Relaxed structures: Ba4Zr3O10

Hydrostatic pressure was applied to Ba4Zr3O10. The atoms and the lattice relaxed at each pressure.

Ba4Zr3O10 (I4/mmm), at 4 GPa, relaxed in r2SCAN (VASP):
{"group": "I4/mmm", "cell": {"a": 4.169, "c": 29.966}, "sites": [["Ba", "4e", 0, 0, 0.296], ["Ba", "4e", 0, 0, 0.4309], ["O", "4c", 0, 0.5, 0], ["O", "4e", 0, 0, 0.0697], ["O", "4e", 0, 0, 0.2097], ["O", "8g", 0, 0.5, 0.1391], ["Zr", "2a", 0, 0, 0], ["Zr", "4e", 0, 0, 0.1402]]}

Ba4Zr3O10 (I4/mmm), at 4 GPa, relaxed in PBEsol (VASP):
{"group": "I4/mmm", "cell": {"a": 4.146, "c": 29.72}, "sites": [["Ba", "4e", 0, 0, 0.2961], ["Ba", "4e", 0, 0, 0.4308], ["O", "4c", 0, 0.5, 0], ["O", "4e", 0, 0, 0.0699], ["O", "4e", 0, 0, 0.2103], ["O", "8g", 0, 0.5, 0.1393], ["Zr", "2a", 0, 0, 0], ["Zr", "4e", 0, 0, 0.1405]]}

Ba4Zr3O10 (I4/mmm), at 8 GPa, relaxed in r2SCAN (VASP):
{"group": "I4/mmm", "cell": {"a": 4.137, "c": 29.71}, "sites": [["Ba", "4e", 0, 0, 0.2958], ["Ba", "4e", 0, 0, 0.4308], ["O", "4c", 0, 0.5, 0], ["O", "4e", 0, 0, 0.0698], ["O", "4e", 0, 0, 0.2102], ["O", "8g", 0, 0.5, 0.1392], ["Zr", "2a", 0, 0, 0], ["Zr", "4e", 0, 0, 0.1404]]}

Ba4Zr3O10 (I4/mmm), at 8 GPa, relaxed in PBEsol (VASP):
{"group": "I4/mmm", "cell": {"a": 4.114, "c": 29.468}, "sites": [["Ba", "4e", 0, 0, 0.296], ["Ba", "4e", 0, 0, 0.4307], ["O", "4c", 0, 0.5, 0], ["O", "4e", 0, 0, 0.07], ["O", "4e", 0, 0, 0.2109], ["O", "8g", 0, 0.5, 0.1393], ["Zr", "2a", 0, 0, 0], ["Zr", "4e", 0, 0, 0.1407]]}

Ba4Zr3O10 (I4/mmm), at 12 GPa, relaxed in r2SCAN (VASP):
{"group": "I4/mmm", "cell": {"a": 4.108, "c": 29.481}, "sites": [["Ba", "4e", 0, 0, 0.2957], ["Ba", "4e", 0, 0, 0.4307], ["O", "4c", 0, 0.5, 0], ["O", "4e", 0, 0, 0.07], ["O", "4e", 0, 0, 0.2107], ["O", "8g", 0, 0.5, 0.1392], ["Zr", "2a", 0, 0, 0], ["Zr", "4e", 0, 0, 0.1405]]}

Ba4Zr3O10 (I4/mmm), at 12 GPa, relaxed in PBEsol (VASP):
{"group": "I4/mmm", "cell": {"a": 4.085, "c": 29.242}, "sites": [["Ba", "4e", 0, 0, 0.296], ["Ba", "4e", 0, 0, 0.4306], ["O", "4c", 0, 0.5, 0], ["O", "4e", 0, 0, 0.0701], ["O", "4e", 0, 0, 0.2113], ["O", "8g", 0, 0.5, 0.1393], ["Zr", "2a", 0, 0, 0], ["Zr", "4e", 0, 0, 0.1409]]}
